Relaxed structures: InAlPAs

In InAlPAs, every In atom was replaced by Y, Sb or Tl. Each began in the structure of InAlPAs, and the atoms and the lattice relaxed within its symmetry.

InAlPAs (Pmm2), relaxed in PBEsol (our DFT code):
{"group": "Pmm2", "cell": {"a": 4.065, "b": 4.091, "c": 5.771}, "sites": [["Al", "1c", 0.5, 0, 0.242], ["As", "1d", 0.5, 0.5, 0.4782], ["In", "1b", 0, 0.5, 0.7589], ["P", "1a", 0, 0, 0.0209]]}

InAlPAs (Pmm2), relaxed in PW91 (VASP):
{"group": "Pmm2", "cell": {"a": 4.105, "b": 4.135, "c": 5.848}, "sites": [["Al", "1c", 0.5, 0, 0.2416], ["As", "1d", 0.5, 0.5, 0.477], ["In", "1b", 0, 0.5, 0.7593], ["P", "1a", 0, 0, 0.0222]]}

YAlPAs (Pmm2), relaxed in PW91 (VASP):
{"group": "Pmm2", "cell": {"a": 4.118, "b": 4.209, "c": 6.244}, "sites": [["Al", "1c", 0.5, 0, 0.2421], ["As", "1d", 0.5, 0.5, 0.4635], ["P", "1a", 0, 0, 0.0335], ["Y", "1b", 0, 0.5, 0.7609]]}

SbAlPAs (Pmm2), unstable to distortion according to a learned potential, relaxed in PW91 (VASP):
{"group": "Pmm2", "cell": {"a": 3.966, "b": 5.299, "c": 4.327}, "sites": [["Al", "1c", 0.5, 0, 0.2702], ["As", "1d", 0.5, 0.5, 0.4293], ["P", "1a", 0, 0, 0.9474], ["Sb", "1b", 0, 0.5, 0.8532]]}

TlAlPAs (Pmm2), relaxed in PW91 (VASP):
{"group": "Pmm2", "cell": {"a": 4.141, "b": 4.185, "c": 5.943}, "sites": [["Al", "1c", 0.5, 0, 0.2414], ["As", "1d", 0.5, 0.5, 0.4692], ["P", "1a", 0, 0, 0.0296], ["Tl", "1b", 0, 0.5, 0.7598]]}

TlAlPAs (Pmm2), relaxed in r2SCAN (our DFT code):
{"group": "Pmm2", "cell": {"a": 4.106, "b": 4.143, "c": 5.872}, "sites": [["Al", "1c", 0.5, 0, 0.2422], ["As", "1d", 0.5, 0.5, 0.4703], ["P", "1a", 0, 0, 0.0285], ["Tl", "1b", 0, 0.5, 0.759]]}

TlAlPAs (Pmm2), relaxed in PBE (SIESTA):
{"group": "Pmm2", "cell": {"a": 4.157, "b": 4.201, "c": 5.97}, "sites": [["Al", "1c", 0.5, 0, 0.2415], ["As", "1d", 0.5, 0.5, 0.4689], ["P", "1a", 0, 0, 0.0299], ["Tl", "1b", 0, 0.5, 0.7597]]}

TlAlPAs (Pmm2), held on the lattice of InAlPAs, relaxed in PBEsol (our DFT code):
{"group": "Pmm2", "cell": {"a": 4.065, "b": 4.091, "c": 5.769}, "sites": [["Al", "1c", 0.5, 0, 0.2416], ["As", "1d", 0.5, 0.5, 0.4711], ["P", "1a", 0, 0, 0.0278], ["Tl", "1b", 0, 0.5, 0.7595]]}

TlAlPAs (Pmm2), held on the lattice of InAlPAs, relaxed in PW91 (VASP):
{"group": "Pmm2", "cell": {"a": 4.106, "b": 4.135, "c": 5.847}, "sites": [["Al", "1c", 0.5, 0, 0.2412], ["As", "1d", 0.5, 0.5, 0.4692], ["P", "1a", 0, 0, 0.03], ["Tl", "1b", 0, 0.5, 0.7597]]}
